Relaxed structures: MgZn7O8

One point defect at a time was put into MgZn7O8: O vacancy (site 1 of 5); Zn vacancy (site 2 of 4); Mg-on-Zn antisite (site 3 of 4). The perfect cell has 32 atoms. Its lattice was held, and the atoms relaxed.

MgZn7O8 (Amm2), relaxed in r2SCAN:
{"group": "Amm2", "cell": {"a": 3.224, "b": 12.881, "c": 9.09}, "sites": [["Mg", "2b", 0.5, 0, 0.6259], ["O", "2a", 0, 0, 0.2506], ["O", "2a", 0, 0, 0.7483], ["O", "4d", 0, 0.2495, 0.7497], ["O", "4e", 0.5, 0.1242, 0.5005], ["O", "4e", 0.5, 0.1248, 0.0001], ["Zn", "2b", 0.5, 0, 0.1261], ["Zn", "4d", 0, 0.1241, 0.8751], ["Zn", "4d", 0, 0.126, 0.375], ["Zn", "4e", 0.5, 0.2499, 0.6241]]}

A neutral O vacancy (site 1 of 5) in MgZn7O8 (Amm2), 32-atom cell, relaxed in r2SCAN:
31
Lattice="-6.4478 0 0 3.2239 -6.4403 4.5452 -3.2239 6.4403 4.5452" pbc="T T T"
O -3.209 0.029 2.232
O -0.015 0.029 2.232
O -3.255 -3.227 2.329
O 0.032 -3.227 2.329
Zn -1.612 -3.211 3.442
Mg -4.836 0.007 3.354
Mg -1.612 0.017 3.378
Zn -4.836 3.216 3.37
Zn -1.612 3.204 3.393
Zn 1.612 -3.376 3.56
O -4.836 -1.614 4.527
O -1.612 -1.571 4.538
O -4.836 1.602 4.54
O -1.612 1.601 4.544
O -8.06 4.804 4.542
O -4.836 4.843 4.527
O -1.612 -4.833 4.569
Zn -3.356 -4.843 5.556
Zn 0.132 -4.843 5.556
Zn -3.219 -1.594 5.693
Zn -0.005 -1.594 5.693
Zn -6.451 1.623 5.695
Zn -3.221 1.623 5.695
Zn -6.451 4.812 5.69
Zn -3.221 4.812 5.69
O -3.236 -3.257 6.767
O 0.012 -3.257 6.767
O -3.193 0.014 6.866
O -0.031 0.014 6.866
Zn -4.836 -0.007 7.969
Zn -1.612 0.158 8.086

A neutral O vacancy (site 1 of 5) in MgZn7O8 (Amm2), 32-atom cell, relaxed in PBEsol:
31
Lattice="-6.447 0 0 3.2235 -6.4371 4.5407 -3.2235 6.4371 4.5407" pbc="T T T"
O -3.208 0.031 2.22
O -0.015 0.031 2.22
O -3.257 -3.224 2.33
O 0.033 -3.224 2.33
Mg -4.835 0.007 3.349
Zn -1.612 -3.209 3.438
Mg -1.612 0.018 3.373
Zn -4.835 3.214 3.366
Zn -1.612 3.201 3.388
Zn 1.612 -3.379 3.562
O -4.835 -1.618 4.527
O -1.612 -1.573 4.539
O -4.835 1.606 4.54
O -1.612 1.604 4.545
O -8.059 4.801 4.536
O -4.835 4.841 4.521
O -1.612 -4.83 4.562
Zn -3.358 -4.84 5.544
Zn 0.135 -4.84 5.544
Zn -3.219 -1.594 5.69
Zn -0.004 -1.594 5.69
Zn -6.45 1.624 5.693
Zn -3.221 1.624 5.693
Zn -6.449 4.809 5.682
Zn -3.221 4.809 5.682
O -3.235 -3.259 6.76
O 0.012 -3.259 6.76
O -3.191 0.014 6.861
O -0.032 0.014 6.861
Zn -4.835 -0.007 7.961
Zn -1.612 0.16 8.079

A neutral Zn vacancy (site 2 of 4) in MgZn7O8 (Amm2), 32-atom cell, spin-polarized, relaxed in r2SCAN:
{"group": "Imm2", "cell": {"a": 6.448, "b": 12.881, "c": 9.09}, "sites": [["Mg", "2a", 0, 0, 0.8757], ["Mg", "2b", 0, 0.5, 0.3747], ["O", "4c", 0.2194, 0, 0.513], ["O", "4c", 0.2499, 0, 0.9969], ["O", "4d", 0, 0.125, 0.2473], ["O", "4d", 0, 0.1267, 0.7546], ["O", "4d", 0, 0.366, 0.7395], ["O", "4d", 0, 0.3751, 0.2493], ["O", "8e", 0.2497, 0.2503, 0.4997], ["Zn", "2a", 0, 0, 0.3701], ["Zn", "4d", 0, 0.2492, 0.3738], ["Zn", "4d", 0, 0.2537, 0.8756], ["Zn", "8e", 0.2471, 0.3771, 0.6254], ["Zn", "8e", 0.2481, 0.1262, 0.6258]]}

A neutral Zn vacancy (site 2 of 4) in MgZn7O8 (Amm2), 32-atom cell, spin-polarized, relaxed in PBEsol:
{"group": "Imm2", "cell": {"a": 6.447, "b": 12.874, "c": 9.081}, "sites": [["Mg", "2a", 0, 0, 0.6248], ["Mg", "2b", 0, 0.5, 0.1247], ["O", "4c", 0.227, 0, 0.9886], ["O", "4c", 0.2493, 0, 0.5018], ["O", "4d", 0, 0.1245, 0.2509], ["O", "4d", 0, 0.1266, 0.7477], ["O", "4d", 0, 0.3653, 0.7611], ["O", "4d", 0, 0.3743, 0.2504], ["O", "8e", 0.2491, 0.2494, 0.5004], ["Zn", "2a", 0, 0, 0.1249], ["Zn", "4d", 0, 0.2492, 0.1251], ["Zn", "4d", 0, 0.2532, 0.6259], ["Zn", "8e", 0.2477, 0.3771, 0.8735], ["Zn", "8e", 0.2495, 0.1253, 0.8759]]}

A neutral Mg-on-Zn antisite (site 3 of 4) in MgZn7O8 (Amm2), 32-atom cell, relaxed in r2SCAN:
32
Lattice="-6.4478 0 0 3.2239 -6.4403 4.5452 -3.2239 6.4403 4.5452" pbc="T T T"
Zn 0 -1.598 1.133
Zn -6.448 1.601 1.136
Zn -3.224 1.598 1.14
O -3.224 -3.213 2.274
O 0 -3.213 2.275
O -3.224 -0.004 2.282
O 0 0.001 2.286
O -6.448 3.218 2.274
O -3.224 3.214 2.277
Zn -4.833 -3.21 3.417
Zn -1.615 -3.21 3.417
Mg -4.832 -0.003 3.396
Mg -1.616 -0.003 3.396
Zn -4.835 3.211 3.419
Zn -1.613 3.211 3.419
O -1.611 -4.828 4.545
O 1.611 -4.828 4.545
O -4.85 -1.596 4.548
O -1.598 -1.596 4.548
O -4.837 1.595 4.543
O -1.61 1.595 4.543
O -8.061 4.833 4.541
O -4.835 4.833 4.541
Zn -3.224 -1.62 5.666
Mg 0 -1.628 5.693
Zn -6.448 1.617 5.69
Zn -3.224 1.621 5.683
Zn -6.448 4.84 5.673
O -3.224 -0.001 6.813
O 0 -0.011 6.81
Zn -4.838 0.007 7.946
Zn -1.61 0.007 7.946

A neutral Mg-on-Zn antisite (site 3 of 4) in MgZn7O8 (Amm2), 32-atom cell, relaxed in PBEsol:
32
Lattice="-6.447 0 0 3.2235 -6.4371 4.5407 -3.2235 6.4371 4.5407" pbc="T T T"
Zn 0 -1.597 1.129
Zn -6.447 1.602 1.132
Zn -3.223 1.597 1.136
O -3.223 -3.209 2.271
O 0 -3.208 2.273
O -6.447 0.002 2.276
O -3.223 -0.005 2.27
O -6.447 3.215 2.273
O -3.223 3.202 2.282
Zn -4.832 -3.206 3.412
Zn -1.615 -3.206 3.412
Mg -4.83 -0.003 3.389
Mg -1.617 -0.003 3.389
Zn -4.836 3.207 3.417
Zn -1.611 3.207 3.417
O -1.611 -4.823 4.538
O 1.611 -4.823 4.538
O -4.847 -1.598 4.545
O -1.6 -1.598 4.545
O -4.837 1.596 4.544
O -1.61 1.596 4.544
O -8.06 4.83 4.534
O -4.834 4.83 4.534
Zn -3.223 -1.619 5.662
Mg 0 -1.632 5.694
Zn -6.447 1.616 5.687
Zn -3.223 1.622 5.68
Zn -6.447 4.836 5.664
O -3.223 -0.002 6.807
O 0 -0.007 6.809
Zn -4.837 0.008 7.939
Zn -1.61 0.008 7.939
